Lu2CrAl8 (P4/mmm)

The starting structure is that of Dy2FeGa8 (P4/mmm), with Fe replaced by Cr, Dy replaced by Lu, and Ga replaced by Al.

Method
VASP relaxed the atoms and the lattice in PBE, with PBE PAW potentials (Al, Cr_pv, Lu_3), a 520 eV cutoff, Gaussian smearing of 0.1 eV and 6×6×1 k-points along the computed cell's own vectors. The spins are collinear and spin–orbit coupling is left out, so no moment has an orbital part. An atom's moment is the part within a sphere round it, so the atoms' moments needn't add up to the cell's. In a test, such moments on V to Ni lay typically 0.2 to 0.4 μB from measured ordered moments. In a test, a search of spin orders like the one below ended with antiparallel spins for three in four known antiferromagnets, and with parallel ones for seven in eight ferromagnets.

Computing times, on virtual CPUs of a shared Intel Xeon server
Method | k-points | Work | Runs | Total CPU time
PBE (VASP) | 6×6×1 | 1 cell of 22 atoms, relaxed | 9 | 2 h
A total includes any relaxation, mostly from another method's geometry, and further runs for band edges, spin states, other properties or references, whose cells and meshes can differ.

The PBE formation energy is against the pure elements, each relaxed by the same method, and has no fitted corrections. In a test on known compounds, such values lay typically 0.05 eV per atom from measured enthalpies, and over 0.18 in one case of ten. It doesn't show whether the crystal is stable against other compounds.

Results
Property | Method and value
Net spin moment of the 22-atom cell | PBE gives 0.00 μB
Formation energy | PBE gives −0.271 eV/atom
Volume | PBE gives 18.21 Å³ per atom

In PBE the state given has antiparallel spins that cancel, and no gap or one of under 0.1 eV. Its spins started with sizes of 3 μB on Cr. The cell was doubled to hold this order. The crystal was first relaxed from a start with parallel spins, and two other patterns of signs were then tried at that geometry. The lower lay 38 meV per atom of Cr below the first state, so it was relaxed in its turn and is the one given. The first had parallel spins, with a net moment of 3.53 μB for this cell. An order that wasn't tried may lie lower. The relaxation kept the symmetry of the atoms and their starting spins. Any distortions of under 0.02 Å were then averaged out.

Structure
The crystal is tetragonal (P4/mmm). Its 22-atom cell in extended XYZ format, in Å:
22
Lattice="4.2143 0 0 0 4.2143 0 0 0 22.5521" pbc="T T T"
Al 2.107 0 9.876
Al 0 2.107 9.876
Al 2.107 0 1.4
Al 0 2.107 1.4
Al 2.107 0 5.638
Al 0 2.107 5.638
Al 2.107 2.107 7.752
Al 2.107 2.107 3.524
Al 2.107 0 21.152
Al 0 2.107 21.152
Al 2.107 0 12.676
Al 0 2.107 12.676
Al 2.107 0 16.914
Al 0 2.107 16.914
Al 2.107 2.107 19.028
Al 2.107 2.107 14.8
Cr 0 0 0
Cr 0 0 11.276
Lu 0 0 7.774
Lu 0 0 3.502
Lu 0 0 19.05
Lu 0 0 14.778

Spin moments in μB, in the same order of atoms:
PBE: 0.02 0.02 −0.02 −0.02 0.00 0.00 0.00 0.00 −0.02 −0.02 0.02 0.02 0.00 0.00 0.00 0.00 2.09 −2.09 0.02 −0.02 −0.02 0.02